Computed properties of InB7N8 (Imm2)

This crystal was built from AlB7N8 (Imm2; itself made from BN by substitution) by replacing Al by In.

The geometry is from PBE+D3(BJ) (VASP, 520 eV cutoff) under symmetry constraints.

Computing times, on virtual CPUs of a shared server
Method | k-points | One run
PBE+D3(BJ) (VASP) | 12×12×12 | 5.1 min on 8 CPUs
One run is the wall time to compute the 16-atom cell from scratch, at fixed geometry with those k-points, plus any analysis of its bands, orbitals and charges, which differs between methods.

A machine-learned potential finds that this structure, once disturbed, distorts and gains at least 449 meV per atom.

data_InB7N8
_symmetry_space_group_name_H-M 'Imm2'
_symmetry_Int_Tables_number 44
_cell_length_a 2.621
_cell_length_b 26.09
_cell_length_c 4.73
_cell_angle_alpha 90
_cell_angle_beta 90
_cell_angle_gamma 90
loop_
_atom_site_label
_atom_site_fract_x
_atom_site_fract_y
_atom_site_fract_z
B1 0 0.25 0.0056
B2 0 0.3764 0.3197
B3 0 0.1235 0.3224
B4 0 0.5 0.0098
N1 0 0.25 0.3395
N2 0 0.1242 0.6547
N3 0 0.3767 0.6552
N4 0 0 0.4127
N5 0 0.5 0.2794
In1 0 0 0.0373

In has 3 N at 1.78 to 1.79 Å; B has 3 N at 1.28 to 1.59 Å.

Property | PBE+D3(BJ)
Band gap (eV) | 0.22
Formation energy (eV/atom) | −0.496
Volume per atom (Å³) | 10.11

The tight-binding model GFN1-xTB has no result, as it relaxes the crystal to another structure.